Relaxed structures: Ca3Cu7Ga2

One point defect at a time was put into Ca3Cu7Ga2: Ca vacancy (20-fold site); Cu vacancy (7-fold site); Cu-on-Ga antisite. The perfect cell has 36 atoms. Its lattice was held, and the atoms relaxed.

Ca3Cu7Ga2 (C2/m), relaxed in r2SCAN:
{"group": "C2/m", "cell": {"a": 9.148, "b": 5.282, "c": 8.741, "beta": 110.42}, "sites": [["Ca", "2a", 0, 0, 0], ["Ca", "4i", 0.1426, 0, 0.4281], ["Cu", "2d", 0, 0.5, 0.5], ["Cu", "4i", 0.0782, 0.5, 0.2449], ["Cu", "8j", 0.1669, 0.2555, 0.7553], ["Ga", "4i", 0.169, 0.5, 0.0077]]}

Ca3Cu7Ga2 (C2/m), relaxed in PBEsol:
{"group": "C2/m", "cell": {"a": 9.062, "b": 5.232, "c": 8.703, "beta": 110.31}, "sites": [["Ca", "2a", 0, 0, 0], ["Ca", "4i", 0.1424, 0, 0.4274], ["Cu", "2d", 0, 0.5, 0.5], ["Cu", "4i", 0.0794, 0.5, 0.2457], ["Cu", "8j", 0.1671, 0.2541, 0.7544], ["Ga", "4i", 0.1686, 0.5, 0.0062]]}

Ca3Cu7Ga2 (C2/m), relaxed in r2SCAN+rVV10:
{"group": "C2/m", "cell": {"a": 9.094, "b": 5.25, "c": 8.713, "beta": 110.36}, "sites": [["Ca", "2a", 0, 0, 0], ["Ca", "4i", 0.1426, 0, 0.4279], ["Cu", "2d", 0, 0.5, 0.5], ["Cu", "4i", 0.0787, 0.5, 0.2452], ["Cu", "8j", 0.167, 0.2549, 0.7549], ["Ga", "4i", 0.1688, 0.5, 0.007]]}

A neutral Ca vacancy (20-fold site) in Ca3Cu7Ga2 (C2/m), 36-atom cell, relaxed in r2SCAN:
{"group": "C2/m", "cell": {"a": 9.148, "b": 15.845, "c": 8.741, "beta": 110.42}, "sites": [["Ca", "4g", 0, 0.3327, 0], ["Ca", "4i", 0.1205, 0, 0.3792], ["Ca", "8j", 0.1471, 0.3361, 0.4344], ["Cu", "2d", 0, 0.5, 0.5], ["Cu", "4h", 0, 0.1677, 0.5], ["Cu", "4i", 0.0822, 0.5, 0.2381], ["Cu", "8j", 0.0753, 0.1742, 0.248], ["Cu", "8j", 0.1551, 0.418, 0.7524], ["Cu", "8j", 0.1725, 0.2514, 0.7658], ["Cu", "8j", 0.1737, 0.0896, 0.7481], ["Ga", "4i", 0.1966, 0.5, 0.0101], ["Ga", "8j", 0.1545, 0.151, 0.0077]]}

A neutral Ca vacancy (20-fold site) in Ca3Cu7Ga2 (C2/m), 36-atom cell, relaxed in PBEsol:
{"group": "C2/m", "cell": {"a": 9.062, "b": 15.696, "c": 8.703, "beta": 110.31}, "sites": [["Ca", "4g", 0, 0.3326, 0], ["Ca", "4i", 0.1247, 0, 0.3874], ["Ca", "8j", 0.1457, 0.3354, 0.4319], ["Cu", "2d", 0, 0.5, 0.5], ["Cu", "4h", 0, 0.1675, 0.5], ["Cu", "4i", 0.0808, 0.5, 0.239], ["Cu", "8j", 0.0785, 0.1727, 0.2492], ["Cu", "8j", 0.1576, 0.417, 0.7512], ["Cu", "8j", 0.1714, 0.2506, 0.7643], ["Cu", "8j", 0.173, 0.0876, 0.7475], ["Ga", "4i", 0.1927, 0.5, 0.0076], ["Ga", "8j", 0.1552, 0.1525, 0.0055]]}

A neutral Ca vacancy (20-fold site) in Ca3Cu7Ga2 (C2/m), 36-atom cell, relaxed in r2SCAN+rVV10:
{"group": "C2/m", "cell": {"a": 9.094, "b": 15.75, "c": 8.713, "beta": 110.36}, "sites": [["Ca", "4g", 0, 0.3326, 0], ["Ca", "4i", 0.1217, 0, 0.3814], ["Ca", "8j", 0.1466, 0.3358, 0.4336], ["Cu", "2d", 0, 0.5, 0.5], ["Cu", "4h", 0, 0.1676, 0.5], ["Cu", "4i", 0.0815, 0.5, 0.238], ["Cu", "8j", 0.0768, 0.1737, 0.2486], ["Cu", "8j", 0.1562, 0.4176, 0.7518], ["Cu", "8j", 0.1722, 0.2511, 0.7658], ["Cu", "8j", 0.1736, 0.0887, 0.7475], ["Ga", "4i", 0.1961, 0.5, 0.009], ["Ga", "8j", 0.1542, 0.1509, 0.0066]]}

A neutral Cu vacancy (7-fold site) in Ca3Cu7Ga2 (C2/m), 36-atom cell, relaxed in r2SCAN:
35
Lattice="-2.6408 1.5247 8.1922 7.9223 -4.574 0 7.9223 4.574 0" pbc="T T T"
Ca 10.551 0.007 0.021
Ga 5.305 -3.062 0.053
Ga 2.663 1.511 0.053
Ga 5.306 3.035 0.062
Ga 7.87 1.555 0.195
Cu 9.201 -2.352 1.996
Cu 6.634 -2.263 1.994
Cu 3.997 -2.218 1.996
Cu 8.031 -0.11 1.992
Cu 2.636 -0.04 1.994
Cu 13.098 -0.001 2.034
Cu 9.393 2.248 1.992
Cu 3.909 2.38 2.034
Ca 5.313 0.115 3.424
Ca 7.839 4.489 3.424
Ca 10.56 0.002 3.561
Cu 2.642 -1.518 4.084
Cu 7.918 -1.529 4.084
Cu 5.167 3.116 4.171
Ca 5.285 -2.991 4.655
Ca 2.592 1.493 4.655
Ca 7.959 1.504 4.716
Cu 3.938 -0.772 6.158
Cu 6.649 -0.769 6.171
Cu 9.236 -0.773 6.211
Cu -0.003 1.55 6.158
Cu 10.569 1.536 6.211
Cu 5.283 1.571 6.177
Cu 6.562 3.788 6.177
Cu 9.272 3.774 6.171
Cu 3.969 3.807 6.301
Ca 5.308 -3.048 8.111
Ga 0.017 0.007 8.102
Ga 5.284 -0.018 8.102
Ca 2.653 1.501 8.111

A neutral Cu vacancy (7-fold site) in Ca3Cu7Ga2 (C2/m), 36-atom cell, relaxed in PBEsol:
35
Lattice="-2.6161 1.5104 8.162 7.8482 -4.5312 0 7.8482 4.5312 0" pbc="T T T"
Ga 5.251 -3.03 0.043
Ca 10.454 0.006 0.03
Ga 2.633 1.499 0.043
Ga 5.262 3.003 0.071
Ga 7.793 1.542 0.177
Cu 9.117 -2.331 1.999
Cu 3.961 -2.199 1.999
Cu 6.565 -2.247 1.994
Cu 7.959 -0.092 1.995
Cu 2.613 -0.031 1.994
Cu 12.982 0.005 2.032
Cu 9.291 2.216 1.995
Cu 3.87 2.349 2.032
Ca 5.271 0.111 3.401
Ca 7.771 4.442 3.401
Ca 10.463 0.001 3.544
Cu 2.619 -1.505 4.071
Cu 7.845 -1.516 4.071
Cu 5.127 3.082 4.143
Ca 5.238 -2.969 4.642
Ca 2.574 1.479 4.642
Ca 7.884 1.49 4.713
Cu 3.91 -0.76 6.129
Cu 6.575 -0.758 6.143
Cu -0.003 1.525 6.129
Cu 5.232 1.549 6.149
Cu 9.176 3.747 6.143
Cu 6.506 3.757 6.149
Cu 9.154 -0.766 6.182
Cu 10.472 1.518 6.182
Cu 3.927 3.774 6.262
Ca 5.255 -3.014 8.077
Ga 0.011 0.006 8.088
Ga 5.232 -0.012 8.088
Ca 2.622 1.487 8.077

A neutral Cu vacancy (7-fold site) in Ca3Cu7Ga2 (C2/m), 36-atom cell, relaxed in r2SCAN+rVV10:
35
Lattice="-2.6251 1.5156 8.1688 7.8752 -4.5468 0 7.8752 4.5468 0" pbc="T T T"
Ga 5.272 -3.043 0.049
Ca 10.488 0.007 0.021
Ga 2.646 1.502 0.049
Ga 5.278 3.015 0.066
Ga 7.819 1.548 0.191
Cu 6.592 -2.252 1.991
Cu 9.148 -2.34 1.995
Cu 3.975 -2.205 1.995
Cu 7.983 -0.103 1.991
Cu 2.621 -0.036 1.991
Cu 13.023 0.001 2.03
Cu 9.331 2.231 1.991
Cu 3.886 2.362 2.03
Ca 5.287 0.119 3.408
Ca 7.79 4.455 3.408
Ca 10.498 0.001 3.55
Cu 2.628 -1.509 4.073
Cu 7.871 -1.522 4.073
Cu 5.14 3.095 4.155
Ca 5.254 -2.973 4.643
Ca 2.577 1.483 4.643
Ca 7.911 1.495 4.704
Cu 3.918 -0.765 6.138
Cu -0.003 1.536 6.138
Cu 6.606 -0.761 6.152
Cu 9.183 -0.768 6.191
Cu 10.507 1.524 6.191
Cu 5.251 1.559 6.158
Cu 6.525 3.767 6.158
Cu 9.212 3.754 6.152
Cu 3.944 3.785 6.275
Ca 5.276 -3.028 8.087
Ga 0.014 0.007 8.086
Ga 5.251 -0.016 8.086
Ca 2.635 1.492 8.087

A neutral Cu-on-Ga antisite in Ca3Cu7Ga2 (C2/m), 36-atom cell, relaxed in r2SCAN:
36
Lattice="-2.6408 1.5247 8.1922 7.9223 -4.574 0 7.9223 4.574 0" pbc="T T T"
Ga 5.285 -3.051 0.071
Ga 2.635 1.536 0.071
Ga 7.91 1.524 0.071
Cu 3.926 -2.267 1.99
Cu 6.642 -2.283 2.012
Cu 9.216 -2.258 2.013
Cu 2.641 -0.045 1.992
Cu 7.91 -0.035 2.006
Cu 13.221 -0.036 2.012
Cu 3.985 2.316 2.006
Cu 6.563 2.296 2.013
Cu 9.282 2.31 1.992
Ca 0.005 -0.003 3.506
Ca 5.278 -0.005 3.504
Ca 10.566 0.006 3.504
Cu 2.646 -1.527 4.084
Cu 7.923 -1.518 4.103
Cu 5.276 3.045 4.103
Ca 5.288 -3.053 4.691
Ca 2.638 1.529 4.685
Ca 7.917 1.525 4.685
Cu 1.338 -0.772 6.187
Cu 3.933 -0.786 6.182
Cu 6.632 -0.776 6.186
Cu 9.209 -0.77 6.188
Cu 0.001 1.543 6.195
Cu 5.271 1.558 6.188
Cu 10.569 1.561 6.182
Cu 3.988 3.792 6.186
Cu 6.586 3.801 6.195
Cu 0.005 -0.003 8.128
Ga 5.283 -0.006 8.128
Ga 10.569 0.001 8.128
Ca -2.572 1.485 8.187
Ca 2.572 1.486 8.186
Ca 7.921 1.603 8.186

A neutral Cu-on-Ga antisite in Ca3Cu7Ga2 (C2/m), 36-atom cell, relaxed in PBEsol:
36
Lattice="-2.6161 1.5104 8.162 7.8482 -4.5312 0 7.8482 4.5312 0" pbc="T T T"
Ga 5.232 -3.021 0.057
Ga 2.612 1.517 0.056
Ga 7.841 1.511 0.056
Cu 6.57 -2.265 2.011
Cu 3.896 -2.249 1.99
Cu 9.138 -2.243 2.012
Cu 2.616 -0.036 1.991
Cu 7.837 -0.025 2.008
Cu 13.095 -0.027 2.011
Cu 3.94 2.288 2.008
Cu 6.511 2.27 2.012
Cu 9.188 2.284 1.991
Ca 0.006 -0.004 3.485
Ca 5.227 -0.006 3.484
Ca 10.467 0.007 3.484
Cu 2.62 -1.512 4.071
Cu 7.849 -1.505 4.087
Cu 5.228 3.018 4.087
Ca 5.239 -3.025 4.681
Ca 2.613 1.515 4.676
Ca 7.843 1.511 4.676
Cu 1.318 -0.761 6.157
Cu 3.904 -0.774 6.153
Cu 6.562 -0.764 6.157
Cu 9.131 -0.758 6.158
Cu 0.002 1.521 6.164
Cu 5.222 1.534 6.158
Cu 10.471 1.537 6.153
Cu 3.942 3.761 6.157
Cu 6.532 3.769 6.164
Cu 0.003 -0.002 8.109
Ga 5.234 -0.004 8.112
Ga 10.469 0.001 8.112
Ca -2.548 1.471 8.157
Ca 2.548 1.472 8.157
Ca 7.847 1.588 8.157

A neutral Cu-on-Ga antisite in Ca3Cu7Ga2 (C2/m), 36-atom cell, relaxed in r2SCAN+rVV10:
36
Lattice="-2.6251 1.5156 8.1688 7.8752 -4.5468 0 7.8752 4.5468 0" pbc="T T T"
Ga 5.254 -3.033 0.066
Ga 2.62 1.527 0.065
Ga 7.863 1.515 0.065
Cu 3.906 -2.255 1.987
Cu 6.599 -2.271 2.009
Cu 9.165 -2.247 2.01
Cu 2.625 -0.041 1.988
Cu 7.863 -0.031 2.003
Cu 13.142 -0.032 2.009
Cu 3.958 2.3 2.003
Cu 6.528 2.28 2.01
Cu 9.223 2.294 1.988
Ca 0.006 -0.003 3.494
Ca 5.246 -0.006 3.492
Ca 10.503 0.007 3.492
Cu 2.63 -1.518 4.072
Cu 7.876 -1.509 4.091
Cu 5.245 3.027 4.091
Ca 5.257 -3.035 4.68
Ca 2.622 1.52 4.674
Ca 7.87 1.516 4.674
Cu 1.327 -0.766 6.167
Cu 3.913 -0.78 6.162
Cu 6.589 -0.769 6.166
Cu 9.158 -0.763 6.168
Cu 0.002 1.532 6.175
Cu 5.24 1.544 6.168
Cu 10.507 1.548 6.162
Cu 3.96 3.771 6.166
Cu 6.55 3.779 6.175
Cu 0.004 -0.003 8.109
Ga 5.252 -0.005 8.11
Ga 10.506 0.001 8.11
Ca -2.557 1.476 8.164
Ca 2.557 1.478 8.163
Ca 7.874 1.594 8.163
